Computed properties of Pb2Sn3O8 (C2/m)

This crystal was modelled from Ca2Sn3O8 (C2/m) by replacing Ca by Pb.

How was it computed?
Structure relaxed by r2SCAN in the program VASP. Also run on that structure: the hybrid HSE06 (VASP). Relaxed separately: PBEsol (VASP) and the machine-learned potential SevenNet-l3i5.

Computing times, on virtual CPUs of a shared Intel Xeon server
Method | k-points | One run
r2SCAN (VASP) | 5×5×5 | 6.8 min on 2 CPUs
PBEsol (VASP) | 5×5×5 | 6.3 min on 1 CPU
revTPSS (VASP) | 5×5×5 | 2.6 min on 4 CPUs
r2SCAN-L (VASP) | 5×5×5 | 4.7 min on 2 CPUs
HSE06 (VASP) | 3×3×3 | 5.3 min on 16 CPUs
RS-DDH (VASP) | 3×3×3 | 6.1 min on 16 CPUs
SevenNet-l3i5 | n/a | under 1 s on 1 CPU
One run is the wall time to compute the 13-atom cell from scratch, at fixed geometry with those k-points, plus any analysis of its bands, orbitals and charges, which differs between methods. One run of RS-DDH (VASP) leaves out the run for its permittivity.

Spin-orbit coupling is left out of the properties listed below, though the crystal holds Pb.

Where are the atoms?
{"space_group": "C2/m (No. 12)", "abc_angstrom": [12.522, 6.362, 5.454], "angles": [90, 110.02, 90], "sites": [["O", "4i", 0.0892, 0, 0.4025], ["O", "4i", 0.4002, 0, 0.5497], ["O", "8j", 0.4066, 0.2711, 0.1069], ["Pb", "4i", 0.6996, 0, 0.1541], ["Sn", "2a", 0, 0, 0], ["Sn", "4h", 0, 0.257, 0.5]]}

Sn has 6 O at 2.06 to 2.15 Å; Pb has 3 O at 2.34 to 2.36 Å.

What does the calculation predict?
Band gap (eV): r2SCAN gives 2.73, HSE06 gives 3.42, PBEsol gives 2.05
Formation energy (eV/atom): r2SCAN gives −1.684, PBEsol gives −1.579, SevenNet-l3i5 gives −1.493
Volume per atom (Å³): r2SCAN gives 15.70, PBEsol gives 15.48, SevenNet-l3i5 gives 16.24
Mean static permittivity: PBEsol gives 13.8
Bulk modulus (GPa): r2SCAN gives 72, PBEsol gives 80, SevenNet-l3i5 gives 65
Harmonic-mean electron mass (m_e): r2SCAN gives 0.409, PBEsol gives 0.385
Mean electronic permittivity: PBEsol gives 4.81

In r2SCAN the gap is indirect; the valence edge is mainly O p and Pb s; the conduction edge is mainly Sn s, O s and O p.

What is known of its stability?
At 0 K, PBEsol finds no imaginary vibration at the zone centre.